Relaxed structures from a DFT study of interstitial F in GaSb (F-43m)

They can include metastable forms and reference structures, such as a clean host or a free molecule. Learned potentials proposed many of the starting structures, and made any amorphous part.

A periodic cell (FGa27Sb27, charge -1), relaxed in r2SCAN+rVV10:
55
Lattice="9.157 0 -9.157 0 9.157 -9.157 9.157 9.157 0" pbc="T T T"
Sb 10.688 10.693 -16.782
Sb 13.772 13.719 -16.826
Sb 16.788 16.796 -16.786
Ga 12.227 9.173 -15.243
Ga 12.398 15.111 -15.074
Sb 16.835 13.716 -13.769
Sb 10.69 7.646 -13.729
Sb 7.658 10.692 -13.723
Sb 13.738 10.712 -13.733
Sb 10.636 13.726 -13.704
F 13.733 13.891 -13.713
Sb 13.73 16.943 -13.741
Ga 15.041 15.086 -12.425
Ga 9.17 3.067 -12.203
Ga 9.12 9.106 -12.165
Ga 15.248 9.172 -12.221
Ga 6.114 12.209 -12.202
Ga 12.208 12.227 -12.201
Sb 7.529 7.509 -10.792
Sb 10.677 4.596 -10.67
Sb 13.73 7.647 -10.686
Sb 10.677 10.65 -10.684
Sb 4.591 10.694 -10.658
Sb 16.785 10.695 -10.686
Sb 7.639 13.74 -10.672
Sb 10.689 16.792 -10.686
Sb 13.704 13.72 -10.626
Ga 12.209 3.067 -9.16
Ga 9.152 6.19 -9.167
Ga 6.15 9.101 -9.202
Ga 9.159 12.174 -9.16
Ga 6.114 3.064 -9.142
Ga 3.052 6.116 -9.129
Ga 12.167 9.116 -9.125
Sb 13.725 10.689 -7.656
Sb 7.645 4.599 -7.641
Sb 10.769 7.522 -7.553
Sb 4.586 7.648 -7.624
Sb 7.64 10.637 -7.646
Sb 10.671 13.737 -7.638
Ga 6.128 0.065 -6.124
Ga 9.151 3.066 -6.107
Ga 0.021 6.116 -6.102
Ga 6.102 6.093 -6.103
Ga 9.196 9.106 -6.149
Ga 6.124 12.201 -6.118
Ga 12.204 12.206 -6.112
Sb 4.575 4.568 -4.576
Sb 7.622 7.647 -4.588
Sb 10.657 10.691 -4.593
Ga 9.133 6.12 -3.052
Ga 3.032 0.067 -3.031
Ga 3.054 6.099 -3.049
Ga 0.005 0.006 0
Ga 6.105 6.117 -0.017

A periodic cell (FGa27Sb27, charge +1), relaxed in r2SCAN+rVV10:
55
Lattice="9.157 0 -9.157 0 9.157 -9.157 9.157 9.157 0" pbc="T T T"
Sb 16.671 16.657 -16.766
Sb 13.694 13.679 -16.725
Sb 10.267 10.468 -16.381
Ga 18.28 15.229 -15.227
Ga 12.135 9.109 -15.086
Sb 7.788 10.603 -13.892
Sb 13.711 10.675 -13.676
Sb 16.749 13.711 -13.699
Sb 13.717 16.795 -13.7
Sb 10.667 7.506 -13.63
Sb 10.716 13.83 -13.606
Ga 6.084 6.101 -12.183
Ga 9.178 9.121 -12.17
Ga 15.232 9.121 -12.17
Ga 12.204 12.198 -12.149
Ga 9.162 15.365 -12.107
Sb 4.787 10.689 -10.896
Sb 10.617 4.531 -10.659
Sb 7.601 7.64 -10.665
Sb 13.701 7.587 -10.655
Sb 10.672 10.673 -10.651
Sb 7.646 13.728 -10.69
Sb 16.733 10.675 -10.649
Sb 13.703 13.769 -10.641
Sb 10.679 16.889 -10.576
Ga 6.033 15.16 -9.162
Ga 3.017 6.123 -9.11
Ga 9.144 6.135 -9.143
Ga 12.191 9.132 -9.136
Ga 18.136 9.093 -9.079
Ga 6.089 9.196 -9.145
Ga 9.15 12.207 -9.138
Ga 15.213 12.201 -9.139
F 2.583 10.74 -8.788
Sb 7.514 4.684 -7.667
Sb 10.661 7.632 -7.603
Sb 4.476 7.744 -7.626
Sb 7.628 10.683 -7.613
Sb 13.707 10.672 -7.618
Sb 10.662 13.735 -7.605
Ga 9.137 3.386 -6.083
Ga 12.194 6.127 -6.08
Ga 6.01 6.213 -6.112
Ga 9.13 9.149 -6.078
Ga 15.221 9.121 -6.117
Ga 6.094 12.163 -6.069
Ga 12.193 12.202 -6.096
Sb 4.592 4.569 -4.603
Sb 7.607 7.632 -4.553
Sb 10.666 10.681 -4.575
Ga 6.296 3.077 -3.242
Ga 3.035 0.033 -3.032
Ga 3.062 6.003 -2.995
Ga 9.119 12.159 -3.044
Ga 3.375 3.22 -0.336

A periodic cell (FGa27Sb27, atomic moments summing to 0.5 μB), relaxed in r2SCAN+rVV10:
55
Lattice="9.157 0 -9.157 0 9.157 -9.157 9.157 9.157 0" pbc="T T T"
Ga 15.188 15.185 -18.29
Sb 16.695 16.687 -16.794
Sb 13.693 13.707 -16.709
Sb 10.114 10.2 -16.225
Ga 6.12 9.152 -15.262
Ga 12.208 9.074 -15.172
Ga 15.252 12.176 -15.223
Ga 18.29 15.253 -15.238
Sb 7.71 10.707 -13.816
Sb 10.695 7.537 -13.659
Sb 13.709 10.662 -13.706
Sb 16.761 13.73 -13.708
Sb 10.702 13.805 -13.669
Sb 13.743 16.824 -13.712
Ga 6.084 6.106 -12.184
Ga 15.23 9.129 -12.181
Ga 9.167 9.151 -12.23
Ga 12.194 12.199 -12.188
Ga 18.278 12.176 -12.198
Ga 9.152 15.308 -12.153
Ga 12.182 6.029 -12.144
Sb 4.704 10.706 -10.809
Sb 13.703 7.599 -10.657
Sb 7.617 7.668 -10.696
Sb 10.663 10.68 -10.672
Sb 16.753 10.663 -10.661
Sb 7.616 13.743 -10.677
Sb 13.713 13.739 -10.662
Sb 10.691 16.835 -10.651
Sb 10.605 4.555 -10.644
Ga 18.202 9.067 -9.154
Ga 6.107 9.194 -9.159
Ga 9.153 12.223 -9.151
Ga 3.035 6.114 -9.137
Ga 9.128 6.162 -9.146
Ga 12.202 9.165 -9.144
Ga 15.244 12.204 -9.139
F 2.5 10.812 -8.642
Sb 7.571 4.656 -7.654
Sb 4.557 7.681 -7.651
Sb 10.673 7.651 -7.612
Sb 7.631 10.697 -7.618
Sb 13.727 10.684 -7.61
Sb 10.671 13.743 -7.614
Ga 3.051 3.065 -6.093
Ga 9.169 3.261 -6.121
Ga 6.052 6.157 -6.107
Ga 12.203 6.153 -6.065
Ga 9.138 9.159 -6.082
Sb 4.575 4.592 -4.569
Sb 7.611 7.632 -4.56
Sb 10.672 10.695 -4.574
Ga 6.2 3.067 -3.153
Ga 3.048 0.033 -3.038
Ga 3.288 3.212 -0.237

A periodic cell (FGa27Sb27, charge +1), relaxed in r2SCAN+rVV10:
55
Lattice="9.157 0 -9.157 0 9.157 -9.157 9.157 9.157 0" pbc="T T T"
Sb 10.616 10.774 -16.834
Sb 13.741 13.758 -16.784
Sb 16.788 16.789 -16.79
Ga 15.257 12.231 -15.27
Ga 12.209 15.268 -15.253
Ga 12.189 9.423 -15.236
Sb 10.806 7.579 -13.849
Sb 7.662 10.692 -13.772
Sb 13.742 16.802 -13.751
Sb 13.778 10.766 -13.651
Sb 10.687 13.748 -13.731
Sb 16.779 13.735 -13.721
Ga 9.324 9.192 -12.37
Ga 9.158 3.058 -12.199
Ga 6.091 6.128 -12.217
Ga 15.274 9.162 -12.177
Ga 6.138 12.167 -12.198
Ga 9.155 15.247 -12.198
Ga 12.208 18.291 -12.216
Ga 12.229 12.295 -12.145
Sb 7.84 7.605 -10.893
Sb 10.682 4.582 -10.671
Sb 13.745 7.633 -10.676
Sb 4.56 10.685 -10.708
Sb 10.713 10.687 -10.697
Sb 16.779 10.72 -10.662
Sb 7.631 13.719 -10.677
Sb 10.661 16.798 -10.674
Sb 13.742 13.822 -10.606
Ga 6.492 9.377 -9.565
Ga 12.235 3.081 -9.153
Ga 12.228 9.165 -9.159
Ga 18.295 9.161 -9.157
Ga 9.124 12.144 -9.174
Ga 6.117 15.257 -9.16
Ga 6.088 3.07 -9.133
Ga 9.176 6.134 -9.145
Ga 12.047 15.192 -9.116
F 5.535 7.887 -8.742
Sb 7.564 4.673 -7.644
Sb 10.706 7.644 -7.633
Sb 7.624 10.657 -7.604
Sb 13.732 10.694 -7.619
Sb 10.59 13.633 -7.613
Sb 4.178 7.384 -7.242
Ga 6.116 0.008 -6.114
Ga 9.108 3.147 -6.129
Ga 9.17 9.133 -6.101
Ga 12.194 12.189 -6.085
Ga 9.132 15.24 -6.113
Ga 6.077 6.065 -5.963
Sb 10.666 10.671 -4.561
Sb 4.575 4.495 -4.508
Sb 7.631 7.644 -4.549
Ga 3.08 6.083 -3.023

A periodic cell (FGa27Sb27, charge +1), relaxed in r2SCAN+rVV10:
55
Lattice="9.157 0 -9.157 0 9.157 -9.157 9.157 9.157 0" pbc="T T T"
Sb 10.637 10.692 -16.843
Sb 13.721 13.735 -16.817
Sb 16.761 16.786 -16.789
Ga 12.07 9.134 -15.296
Ga 12.242 15.272 -15.263
Ga 18.253 15.258 -15.232
Sb 14.075 10.293 -14.089
Sb 10.716 13.702 -13.782
Sb 10.649 7.61 -13.708
Sb 7.617 10.69 -13.742
Sb 16.746 13.724 -13.688
Sb 13.73 16.808 -13.729
F 13.405 11.4 -12.466
Ga 6.079 6.138 -12.186
Ga 9.138 9.176 -12.218
Ga 6.116 12.216 -12.203
Ga 9.237 15.188 -12.183
Ga 11.951 12.547 -11.813
Sb 10.681 4.579 -10.701
Sb 7.639 7.641 -10.68
Sb 13.743 7.628 -10.722
Sb 4.587 10.692 -10.687
Sb 16.755 10.689 -10.724
Sb 7.644 13.73 -10.675
Sb 10.682 16.801 -10.675
Sb 10.627 10.66 -10.612
Sb 13.748 13.903 -10.514
Ga 9.169 6.106 -9.168
Ga 18.258 9.142 -9.188
Ga 6.121 9.178 -9.167
Ga 12.256 9.161 -9.166
Ga 15.241 12.2 -9.16
Ga 9.156 12.238 -9.114
Ga 3.018 6.219 -9.029
Sb 7.634 4.577 -7.658
Sb 10.725 7.619 -7.661
Sb 4.623 7.689 -7.574
Sb 7.681 10.664 -7.634
Sb 13.732 10.696 -7.622
Sb 10.666 13.766 -7.58
Ga 6.16 12.248 -6.184
Ga 9.135 3.039 -6.119
Ga 3.051 3.063 -6.096
Ga 6.129 6.085 -6.104
Ga 9.217 9.127 -6.113
Ga 15.253 9.161 -6.106
Sb 4.594 4.577 -4.583
Sb 7.77 7.512 -4.6
Sb 10.693 10.684 -4.58
Ga 3.064 6.087 -3.066
Ga 6.263 8.989 -3.071
Ga 9.163 12.196 -3.061
Ga 3.053 0.009 -3.042
Ga 3.048 3.046 -0.022
Ga 6.1 6.106 -0.017

A periodic cell (FGa27Sb27, charge -1), relaxed in r2SCAN+rVV10:
55
Lattice="9.157 0 -9.157 0 9.157 -9.157 9.157 9.157 0" pbc="T T T"
Sb 10.663 10.735 -16.786
Sb 13.747 13.756 -16.802
Sb 16.768 16.834 -16.78
Ga 9.135 6.14 -15.254
Ga 12.178 9.209 -15.268
Ga 6.068 9.162 -15.215
Ga 15.251 12.257 -15.25
Sb 13.676 16.739 -13.775
Sb 10.656 7.684 -13.732
Sb 7.631 10.68 -13.716
Sb 13.711 10.729 -13.727
Sb 10.651 13.764 -13.702
Sb 16.754 13.794 -13.715
Ga 9.131 3.096 -12.216
Ga 12.191 6.149 -12.23
Ga 6.125 6.23 -12.163
Ga 3.081 9.163 -12.225
Ga 15.243 9.196 -12.199
Ga 12.191 12.264 -12.19
Ga 9.094 9.131 -12.148
Sb 10.704 4.585 -10.733
Sb 13.715 7.664 -10.673
Sb 4.588 10.674 -10.665
Sb 10.654 10.721 -10.7
Sb 16.771 10.727 -10.67
Sb 7.606 13.759 -10.691
Sb 13.734 13.793 -10.688
Sb 10.675 16.835 -10.678
Sb 7.763 7.52 -10.533
Ga 12.203 3.084 -9.161
Ga 3.038 6.139 -9.15
Ga 15.262 6.136 -9.154
Ga 6.148 9.121 -9.196
Ga 12.22 9.258 -9.167
Ga 9.133 12.238 -9.153
Ga 9.15 0.042 -9.143
Ga 6.073 3.1 -9.149
Ga 9.406 5.928 -8.886
Sb 7.554 4.595 -7.584
F 10.62 4.781 -7.642
Sb 4.559 7.685 -7.631
Sb 10.705 7.812 -7.598
Sb 7.586 10.718 -7.635
Sb 13.741 10.727 -7.604
Sb 10.66 13.769 -7.629
Ga 12.094 6.055 -6.208
Ga 3.03 3.092 -6.093
Ga 9.136 3.098 -6.097
Ga 6.055 6.151 -6.09
Ga 9.117 9.247 -6.075
Sb 4.569 4.605 -4.558
Sb 7.615 7.664 -4.57
Sb 10.679 10.722 -4.545
Ga 6.091 3.041 -3.05
Ga 9.146 6.141 -3.029

A periodic cell (FGa64Sb64, atomic moments summing to 0.5 μB), relaxed in r2SCAN+rVV10:
129
Lattice="-12.2093 0 12.2093 0 12.2093 12.2093 -12.2093 12.2093 0" pbc="T T T"
Sb -11.218 13.243 2.06
Ga -6.098 3.057 3.042
Ga -9.135 12.123 3.143
Sb -4.573 4.58 4.572
Sb -7.625 7.635 4.561
Sb -10.674 10.604 4.643
Sb -13.721 13.752 4.562
Ga -3.035 3.048 6.082
Ga -6.099 6.114 6.082
Ga -9.158 9.086 6.142
Ga -12.205 12.2 6.09
Ga -6.113 12.186 6.111
Ga -9.159 15.252 6.108
Sb -7.619 4.587 7.607
Sb -10.693 7.586 7.645
Sb -4.575 7.63 7.625
Sb -13.73 10.678 7.621
Sb -7.639 10.658 7.632
Sb -16.738 13.712 7.574
Sb -10.687 13.729 7.627
Sb -13.73 16.791 7.614
Ga -5.995 3.082 9.045
Ga -9.134 0.019 9.137
Ga -3.027 6.114 9.143
Ga -12.206 9.15 9.144
Ga -9.153 12.202 9.147
Ga -12.206 15.267 9.143
Ga -9.154 6.089 9.153
Ga -6.104 9.144 9.157
Ga -15.251 12.198 9.152
Ga -3.061 12.193 9.159
Ga -6.107 15.258 9.153
Sb -19.685 13.746 10.527
Sb -10.713 4.586 10.66
Sb -13.736 7.632 10.671
Sb -7.626 7.61 10.682
Sb -16.784 10.68 10.678
Sb -10.677 10.674 10.671
Sb -4.583 10.667 10.687
Sb -13.725 13.733 10.669
Sb -7.63 13.73 10.678
Sb -16.76 16.794 10.665
Sb -10.682 16.788 10.679
Sb -13.721 19.846 10.672
Ga -8.881 3.225 11.919
Ga -12.209 6.122 12.207
Ga -15.26 9.152 12.202
Ga -9.146 9.151 12.198
Ga -0.096 12.121 12.186
Ga -18.304 12.226 12.192
Ga -12.203 12.202 12.195
Ga -6.103 12.204 12.206
Ga -15.248 15.257 12.196
Ga -9.155 15.256 12.201
Ga -3.063 15.251 12.206
Ga -18.313 18.282 12.204
Ga -12.207 18.313 12.205
Ga -15.309 21.294 12.201
Ga -9.165 21.371 12.209
F -21.892 13.921 12.693
Sb -13.765 4.616 13.709
Sb -16.799 7.645 13.728
Sb -10.682 7.644 13.729
Sb -19.846 10.71 13.71
Sb -13.735 10.686 13.723
Sb -7.627 10.678 13.731
Sb -16.774 13.735 13.725
Sb -10.681 13.727 13.725
Sb -4.577 13.729 13.737
Sb -13.731 16.783 13.73
Sb -7.629 16.788 13.724
Sb -16.811 19.794 13.738
Sb -10.685 19.841 13.734
Sb -13.806 22.805 13.719
Sb -19.828 16.784 13.761
Ga -18.326 9.181 15.239
Ga -15.244 24.409 15.25
Ga -12.242 3.183 15.294
Ga -15.279 6.125 15.257
Ga -9.157 6.125 15.254
Ga -12.211 9.166 15.257
Ga -15.258 12.205 15.258
Ga -9.154 12.204 15.254
Ga -18.307 15.231 15.265
Ga -12.205 15.251 15.252
Ga -15.261 18.291 15.266
Ga -9.152 18.312 15.25
Ga -18.305 21.36 15.252
Ga -12.217 21.356 15.268
Sb -13.735 7.64 16.781
Sb -16.791 10.684 16.78
Sb -10.68 10.684 16.785
Sb -19.84 13.725 16.801
Sb -13.734 13.733 16.783
Sb -7.622 13.732 16.773
Sb -22.867 16.831 16.812
Sb -16.793 16.771 16.791
Sb -10.675 16.779 16.775
Sb -19.832 19.844 16.784
Sb -13.735 19.818 16.791
Sb -16.773 22.885 16.773
Ga -12.206 6.132 18.325
Ga -15.263 9.159 18.31
Ga -9.155 9.153 18.308
Ga -12.21 12.205 18.31
Ga -6.099 12.195 18.291
Ga -15.274 15.237 18.316
Ga -9.143 15.257 18.299
Ga -18.315 18.307 18.311
Ga -12.214 18.279 18.311
Ga -15.257 21.353 18.309
Sb -13.733 10.683 19.84
Sb -16.8 13.716 19.844
Sb -10.674 13.735 19.823
Sb -19.842 16.789 19.838
Sb -13.746 16.765 19.842
Sb -16.786 19.835 19.837
Sb -19.834 22.89 19.825
Sb -22.888 19.857 19.851
Ga -12.213 15.233 21.355
Ga -21.365 18.316 21.367
Ga -15.264 18.304 21.363
Ga -24.398 21.394 21.379
Ga -18.311 21.365 21.358
Sb -13.75 13.728 22.889
Sb -16.793 16.788 22.89
Sb -19.843 19.851 22.889
Sb -22.867 22.928 22.893
Ga -18.317 18.319 24.412

A periodic cell (FGa64Sb64, charge -1), relaxed in r2SCAN+rVV10:
129
Lattice="-12.2093 0 12.2093 0 12.2093 12.2093 -12.2093 12.2093 0" pbc="T T T"
Ga -6.102 6.109 0.02
Ga -9.161 9.163 0.024
Sb -4.576 4.575 4.575
Sb -7.628 7.63 4.574
Sb -10.686 10.686 4.575
Sb -13.736 13.738 4.577
Ga -6.086 0.062 6.087
Ga -6.104 6.101 6.104
Ga -0.014 6.111 6.106
Ga -15.24 9.161 6.1
Ga -9.157 9.157 6.102
Ga -12.211 12.212 6.109
Ga -15.253 15.269 6.112
Sb -7.63 4.572 7.63
Sb -10.684 7.628 7.628
Sb -4.575 7.63 7.628
Sb -13.739 10.692 7.637
Sb -7.63 10.687 7.628
Sb -16.762 13.743 7.643
Sb -10.685 13.739 7.63
Sb -13.729 16.785 7.637
Ga -9.178 0.054 9.178
Ga -15.244 6.105 9.161
Ga -9.158 6.1 9.157
Ga -12.215 9.154 9.155
Ga -6.103 9.158 9.156
Ga -0.02 9.163 9.161
Ga -15.305 12.159 9.196
Ga -9.16 12.212 9.16
Ga -12.221 15.244 9.174
Ga -18.313 15.257 9.16
Ga -15.26 18.312 9.161
Sb -16.878 10.566 10.589
Sb -10.686 4.574 10.685
Sb -13.737 7.635 10.693
Sb -7.628 7.628 10.683
Sb -10.683 10.677 10.683
Sb -4.575 10.685 10.685
Sb -19.83 13.739 10.704
Sb -13.753 13.708 10.678
Sb -7.63 13.738 10.685
Sb -16.784 16.782 10.687
Sb -10.682 16.768 10.68
Sb -13.735 19.837 10.691
Ga -12.204 0.001 12.204
Ga -12.211 6.109 12.21
Ga -15.287 9.192 12.178
Ga -9.156 9.153 12.215
Ga -18.273 12.159 12.163
Ga -12.214 12.205 12.213
Ga -6.108 12.211 12.211
Ga -15.259 15.246 12.21
Ga -9.175 15.246 12.218
Ga -21.358 15.267 12.215
Ga -18.308 18.313 12.212
Ga -12.204 18.295 12.204
Ga -15.258 21.365 12.212
Sb -13.737 4.578 13.736
Sb -16.773 7.639 13.731
Sb -10.692 7.634 13.738
Sb -19.832 10.694 13.732
Sb -13.735 10.67 13.729
Sb -7.635 10.69 13.738
Sb -22.893 13.741 13.736
Sb -16.79 13.707 13.715
Sb -4.577 13.738 13.736
Sb -19.834 16.786 13.739
Sb -13.733 16.778 13.733
Sb -7.637 16.784 13.729
Sb -16.776 19.837 13.737
Sb -10.691 19.836 13.736
Sb -13.735 22.902 13.736
Sb -10.679 13.709 13.75
Ga -9.157 6.108 15.248
Ga -6.102 9.159 15.245
Ga -18.299 15.242 15.245
Ga -12.205 3.062 15.269
Ga -15.262 6.111 15.261
Ga -18.312 9.157 15.255
Ga -12.189 9.187 15.28
Ga -21.362 12.213 15.26
Ga -15.253 12.205 15.251
Ga -9.192 12.163 15.299
Ga -12.211 15.245 15.258
Ga -6.113 15.268 15.253
Ga -15.264 18.29 15.264
Ga -9.161 18.31 15.26
Ga -12.212 21.364 15.258
Ga -15.272 24.415 15.271
Sb -19.812 19.817 16.744
Sb -13.732 7.636 16.777
Sb -16.785 10.684 16.783
Sb -19.841 13.741 16.785
Sb -13.717 13.708 16.789
Sb -7.642 13.742 16.763
Sb -22.887 16.798 16.796
Sb -16.785 16.759 16.783
Sb -10.687 16.78 16.784
Sb -13.735 19.835 16.776
Sb -16.798 22.89 16.798
Sb -10.606 10.578 16.862
Ga -15.256 9.158 18.311
Ga -18.31 12.214 18.309
Ga -12.168 12.163 18.278
Ga -15.247 15.243 18.299
Ga -21.357 15.267 18.324
Ga -9.159 15.256 18.313
Ga -18.306 18.315 18.309
Ga -12.211 18.311 18.309
Ga -21.193 21.224 18.491
Sb -13.733 10.693 19.834
Sb -16.787 13.741 19.839
Sb -10.703 13.739 19.831
Sb -19.839 16.794 19.84
Sb -13.737 16.783 19.834
Sb -16.732 19.812 19.809
Sb -19.844 23.035 19.835
Sb -22.94 19.82 19.87
F -19.842 20.021 19.86
Ga -18.52 21.194 21.159
Ga -15.263 12.213 21.36
Ga -18.324 15.266 21.357
Ga -12.215 15.265 21.358
Ga -21.363 18.326 21.368
Sb -13.737 13.739 22.892
Sb -16.796 16.797 22.888
Sb -19.869 19.817 22.95
Sb -22.887 22.89 22.889
Ga -15.269 15.27 24.413

A periodic cell (FGa64Sb64, charge +1), relaxed in r2SCAN+rVV10:
129
Lattice="-12.2093 0 12.2093 0 12.2093 12.2093 -12.2093 12.2093 0" pbc="T T T"
Ga -9.155 12.095 3.19
Sb -4.561 4.574 4.548
Sb -7.611 7.633 4.546
Sb -13.693 13.695 4.528
Sb -10.707 10.579 4.658
Ga -2.991 3.065 6.039
Ga -6.08 6.114 6.069
Ga -9.127 9.088 6.138
Ga -12.202 12.19 6.124
Ga -6.105 12.195 6.107
Ga -9.152 15.259 6.121
Sb -16.701 13.72 7.536
Sb -7.608 4.589 7.588
Sb -10.688 7.599 7.629
Sb -4.566 7.628 7.613
Sb -13.741 10.668 7.632
Sb -7.628 10.664 7.629
Sb -10.677 13.729 7.632
Sb -13.713 16.788 7.608
Ga -5.962 3.097 9.008
Ga -9.145 0.034 9.143
Ga -9.137 6.106 9.129
Ga -3.026 6.114 9.13
Ga -12.198 9.148 9.145
Ga -6.095 9.143 9.145
Ga -18.316 9.167 9.147
Ga -3.063 12.201 9.148
Ga -12.202 15.264 9.148
Ga -15.258 12.208 9.152
Ga -9.146 12.201 9.151
Ga -6.107 15.264 9.158
Ga -9.164 18.322 9.16
Sb -19.659 13.754 10.499
Sb -10.71 4.608 10.637
Sb -13.736 7.632 10.667
Sb -7.622 7.619 10.674
Sb -16.79 10.686 10.678
Sb -10.675 10.675 10.668
Sb -4.583 10.671 10.675
Sb -13.726 13.733 10.667
Sb -7.627 13.731 10.676
Sb -16.752 16.797 10.657
Sb -10.682 16.786 10.679
Sb -13.71 19.841 10.66
Ga -8.808 3.308 11.851
Ga -18.32 6.12 12.204
Ga -12.203 6.133 12.207
Ga -3.098 9.085 12.169
Ga -15.253 9.165 12.195
Ga -9.142 9.156 12.192
Ga -0.155 12.091 12.204
Ga -18.306 12.241 12.196
Ga -12.201 12.206 12.191
Ga -6.105 12.202 12.2
Ga -15.246 15.263 12.193
Ga -9.152 15.258 12.199
Ga -3.073 15.259 12.201
Ga -18.298 18.305 12.191
Ga -12.209 18.311 12.204
Ga -9.168 21.367 12.208
F -21.875 13.97 12.669
Sb -13.771 4.621 13.699
Sb -10.678 7.649 13.726
Sb -16.799 7.661 13.717
Sb -19.866 10.719 13.711
Sb -13.729 10.69 13.72
Sb -7.627 10.679 13.727
Sb -16.77 13.738 13.724
Sb -10.679 13.73 13.718
Sb -4.582 13.729 13.726
Sb -13.731 16.783 13.729
Sb -7.628 16.79 13.72
Sb -16.798 19.808 13.733
Sb -10.683 19.834 13.73
Sb -19.81 16.809 13.762
Sb -13.829 22.781 13.752
Sb -23.271 13.39 14.105
Ga -15.279 6.144 15.25
Ga -6.102 9.149 15.244
Ga -18.321 9.197 15.24
Ga -9.157 12.208 15.246
Ga -3.077 12.188 15.248
Ga -12.204 15.252 15.246
Ga -6.103 15.266 15.244
Ga -12.245 3.205 15.292
Ga -9.162 6.134 15.253
Ga -12.207 9.173 15.251
Ga -15.251 12.21 15.254
Ga -18.303 15.231 15.26
Ga -15.27 18.287 15.26
Ga -9.15 18.312 15.251
Ga -12.225 21.321 15.272
Sb -13.731 7.646 16.772
Sb -16.782 10.692 16.779
Sb -10.678 10.688 16.779
Sb -19.846 13.732 16.8
Sb -13.731 13.736 16.779
Sb -7.624 13.733 16.764
Sb -22.863 16.829 16.819
Sb -16.797 16.771 16.793
Sb -10.677 16.779 16.768
Sb -19.831 19.843 16.784
Sb -13.746 19.801 16.799
Sb -16.794 22.874 16.787
Ga -12.207 6.148 18.323
Ga -15.257 9.162 18.304
Ga -9.15 9.166 18.302
Ga -12.209 12.209 18.304
Ga -6.105 12.212 18.295
Ga -15.267 15.242 18.312
Ga -9.141 15.264 18.288
Ga -18.317 18.31 18.312
Ga -12.209 18.276 18.314
Ga -15.261 21.351 18.311
Sb -13.734 10.691 19.832
Sb -16.8 13.73 19.841
Sb -10.671 13.74 19.813
Sb -19.842 16.795 19.847
Sb -13.746 16.766 19.845
Sb -16.793 19.836 19.839
Sb -22.882 19.869 19.849
Sb -19.84 22.903 19.831
Ga -12.207 15.231 21.348
Ga -12.195 9.198 21.371
Ga -15.264 18.31 21.361
Sb -13.754 13.735 22.891
Sb -16.797 16.797 22.89
Sb -19.844 19.855 22.885
Sb -22.879 22.934 22.912

A periodic cell (FGa64Sb64, charge -1), relaxed in r2SCAN+rVV10:
129
Lattice="-12.2093 0 12.2093 0 12.2093 12.2093 -12.2093 12.2093 0" pbc="T T T"
Ga -9.145 6.109 3.054
Ga -12.206 9.17 3.051
Ga -15.251 12.218 3.06
Ga -2.794 5.891 3.308
Sb -4.643 4.555 4.614
F -1.574 4.75 4.554
Sb -7.626 7.65 4.58
Sb -10.678 10.696 4.579
Sb -13.735 13.747 4.577
Ga -0.101 6.028 5.999
Ga -9.151 3.049 6.113
Ga -3.056 3.062 6.102
Ga -12.206 6.107 6.107
Ga -6.132 6.109 6.114
Ga -15.263 9.169 6.106
Ga -9.157 9.167 6.102
Ga -18.32 12.199 6.126
Ga -12.219 12.218 6.094
Sb -7.632 4.578 7.649
Sb -10.679 7.64 7.633
Sb -4.57 7.631 7.622
Sb -13.734 10.695 7.635
Sb -7.628 10.692 7.633
Sb -16.776 13.711 7.64
Sb -10.688 13.749 7.624
Sb -13.751 16.779 7.657
Ga -6.098 9.153 9.15
Ga -12.202 3.05 9.165
Ga -15.259 6.108 9.168
Ga -9.156 6.106 9.16
Ga -18.309 9.151 9.173
Ga -12.211 9.166 9.156
Ga -15.274 12.19 9.181
Ga -9.162 12.22 9.152
Ga -3.044 12.214 9.167
Ga -18.305 15.24 9.153
Ga -12.21 15.274 9.168
Ga -15.258 18.313 9.168
Sb -10.666 4.579 10.685
Sb -7.629 7.638 10.684
Sb -13.734 7.651 10.686
Sb -16.775 10.653 10.716
Sb -10.68 10.691 10.685
Sb -4.58 10.688 10.683
Sb -19.833 13.727 10.684
Sb -13.734 13.738 10.68
Sb -7.629 13.74 10.684
Sb -16.795 16.788 10.681
Sb -10.666 16.793 10.682
Sb -13.735 19.853 10.681
Ga -12.203 6.109 12.184
Ga -6.102 6.105 12.207
Ga -21.349 9.151 12.211
Ga -9.163 9.153 12.215
Ga -3.047 9.164 12.21
Ga -24.398 12.197 12.198
Ga -18.309 12.195 12.212
Ga -12.21 12.22 12.204
Ga -6.1 12.217 12.215
Ga -21.364 15.239 12.212
Ga -15.265 15.259 12.207
Ga -9.151 15.267 12.214
Ga -12.204 18.317 12.201
Ga -18.259 6.153 12.263
Ga -15.294 9.1 12.267
Sb -13.697 4.55 13.673
Sb -10.689 7.631 13.741
Sb -19.803 10.65 13.744
Sb -13.735 10.69 13.711
Sb -7.631 10.687 13.734
Sb -22.874 13.705 13.737
Sb -16.785 13.731 13.74
Sb -10.677 13.736 13.738
Sb -4.573 13.748 13.741
Sb -19.839 16.79 13.724
Sb -13.732 16.79 13.731
Sb -7.621 16.802 13.722
Sb -16.786 19.846 13.734
Sb -10.681 19.843 13.738
Sb -13.734 22.906 13.731
Sb -16.657 7.507 13.863
Ga -12.203 3.048 15.247
Ga -18.255 9.095 15.227
Ga -12.185 9.216 15.247
Ga -21.338 12.186 15.247
Ga -6.102 9.162 15.265
Ga -15.258 12.197 15.262
Ga -9.143 12.218 15.269
Ga -18.318 15.26 15.258
Ga -12.206 15.262 15.265
Ga -6.124 15.265 15.261
Ga -21.354 18.312 15.259
Ga -15.259 18.315 15.263
Sb -13.707 7.771 16.811
Sb -16.809 10.687 16.782
Sb -10.652 10.694 16.795
Sb -19.843 13.736 16.788
Sb -13.733 13.73 16.789
Sb -7.623 13.733 16.797
Sb -22.867 16.775 16.764
Sb -16.791 16.79 16.789
Sb -10.674 16.792 16.792
Sb -19.841 19.85 16.785
Sb -13.733 19.851 16.79
Sb -16.791 22.906 16.787
Ga -15.274 9.212 18.333
Ga -18.316 12.216 18.309
Ga -12.205 12.199 18.317
Ga -21.358 15.273 18.309
Ga -15.258 15.261 18.316
Ga -18.322 18.316 18.317
Ga -21.386 21.334 18.34
Sb -16.784 13.734 19.844
Sb -10.682 13.73 19.844
Sb -13.731 16.791 19.848
Sb -22.927 19.774 19.801
Sb -16.785 19.841 19.84
Sb -19.845 22.869 19.846
Sb -13.726 10.692 19.868
Sb -19.842 16.79 19.853
Ga -24.388 21.334 21.342
Ga -18.308 15.266 21.369
Ga -21.361 18.343 21.369
Ga -21.36 24.406 21.368
Sb -13.728 13.731 22.898
Sb -16.801 16.8 22.901
Sb -19.816 19.831 22.914
Sb -22.884 22.87 22.883
Ga -15.264 15.263 24.399
